Relaxed structures: Ti5VC6

In Ti5VC6, every V atom was replaced by Mo or Ta. Each began in the structure of Ti5VC6, and the atoms and the lattice relaxed within its symmetry.

Ti5VC6 (C2/m), relaxed in PBE (SIESTA):
{"group": "C2/m", "cell": {"a": 5.275, "b": 9.139, "c": 5.277, "beta": 109.49}, "sites": [["C", "4i", 0.2467, 0, 0.2525], ["C", "8j", 0.2468, 0.1647, 0.7466], ["Ti", "2b", 0, 0.5, 0], ["Ti", "4g", 0, 0.167, 0], ["Ti", "4h", 0, 0.3335, 0.5], ["V", "2c", 0, 0, 0.5]]}

Ti5MoC6 (C2/m), relaxed in PBE (SIESTA):
{"group": "C2/m", "cell": {"a": 5.311, "b": 9.203, "c": 5.312, "beta": 109.46}, "sites": [["C", "4i", 0.2493, 0.5, 0.7505], ["C", "8j", 0.2495, 0.3328, 0.2505], ["Mo", "2c", 0, 0, 0.5], ["Ti", "2b", 0, 0.5, 0], ["Ti", "4g", 0, 0.168, 0], ["Ti", "4h", 0, 0.3334, 0.5]]}

Ti5TaC6 (C2/m), relaxed in PBEsol (GPAW):
{"group": "C2/m", "cell": {"a": 5.296, "b": 9.177, "c": 5.299, "beta": 109.48}, "sites": [["C", "4i", 0.2482, 0.5, 0.7512], ["C", "8j", 0.2483, 0.3322, 0.2482], ["Ta", "2c", 0, 0, 0.5], ["Ti", "2b", 0, 0.5, 0], ["Ti", "4g", 0, 0.1674, 0], ["Ti", "4h", 0, 0.3335, 0.5]]}

Ti5TaC6 (C2/m), relaxed in PBE (SIESTA):
{"group": "C2/m", "cell": {"a": 5.346, "b": 9.264, "c": 5.349, "beta": 109.48}, "sites": [["C", "4i", 0.2484, 0.5, 0.7509], ["C", "8j", 0.2485, 0.3324, 0.2484], ["Ta", "2c", 0, 0, 0.5], ["Ti", "2b", 0, 0.5, 0], ["Ti", "4g", 0, 0.1676, 0], ["Ti", "4h", 0, 0.3336, 0.5]]}
